Relaxed structures: Sb2FeGaO6

In Sb2FeGaO6, one Sb atom in 6 (site 2 of 2) was replaced by Ge, Sn or Pb. All runs used one cell of 30 atoms, in which the atoms and the lattice relaxed.

Ge substituting for Sb (site 2 of 2) in Sb2FeGaO6 (R3), 1 in 6, spin-polarized, relaxed in PBE (VASP):
30
Lattice="-2.8024 -4.8538 0 -2.8024 4.8538 0 0 0 -14.3892" pbc="T T T"
O -3.86 -2.8 -13.587
O -1.249 -1.943 -13.587
O -3.297 -0.111 -13.587
Ga -2.802 1.618 -12.85
Sb -2.802 -1.618 -12.221
O -1.674 0.586 -11.231
O -4.26 1.157 -11.231
O -2.473 3.111 -11.231
Fe 0 0 -10.472
Sb -2.802 1.618 -9.826
O -3.089 -3.334 -8.814
O -1.173 -1.008 -8.814
O -4.145 -0.511 -8.814
Ga -2.802 -1.618 -7.998
Sb 0 0 -7.453
O -1.632 -2.589 -6.415
O -4.229 -2.146 -6.415
O -2.547 -0.119 -6.415
Fe -2.802 1.618 -5.624
Sb -2.802 -1.618 -5.005
O -3.968 0.609 -3.984
O -1.346 1.113 -3.984
O -3.094 3.132 -3.984
Ga 0 0 -3.214
Sb -2.802 1.618 -2.596
O -2.49 -3.364 -1.57
O -4.47 -1.015 -1.57
O -1.446 -0.475 -1.57
Fe -2.802 -1.618 -0.789
Ge 0 0 -0.434

Sn substituting for Sb (site 2 of 2) in Sb2FeGaO6 (R3), 1 in 6, spin-polarized, relaxed in PBE (VASP):
30
Lattice="-2.7858 -4.8252 0 -2.7858 4.8252 0 0 0 -14.2222" pbc="T T T"
O -3.739 -3.068 -13.414
O -1.045 -1.704 -13.414
O -3.574 -0.053 -13.414
Ga -2.786 1.608 -12.597
Sb -2.786 -1.608 -11.992
O -1.805 0.436 -11.111
O -4.292 1.345 -11.111
O -2.261 3.044 -11.111
Fe 0 0 -10.338
Sb -2.786 1.608 -9.614
O -3.15 -3.312 -8.757
O -1.128 -1.072 -8.757
O -4.079 -0.441 -8.757
Ga -2.786 -1.608 -7.892
Sb 0 0 -7.351
O -1.669 -2.634 -6.384
O -4.232 -2.063 -6.384
O -2.457 -0.128 -6.384
Fe -2.786 1.608 -5.581
Sb -2.786 -1.608 -4.922
O -3.923 0.55 -3.979
O -1.3 1.153 -3.979
O -3.134 3.123 -3.979
Ga 0 0 -3.136
Sb -2.786 1.608 -2.577
O -2.379 -3.342 -1.597
O -4.49 -1.094 -1.597
O -1.488 -0.389 -1.597
Fe -2.786 -1.608 -0.918
Sn 0 0 -0.15
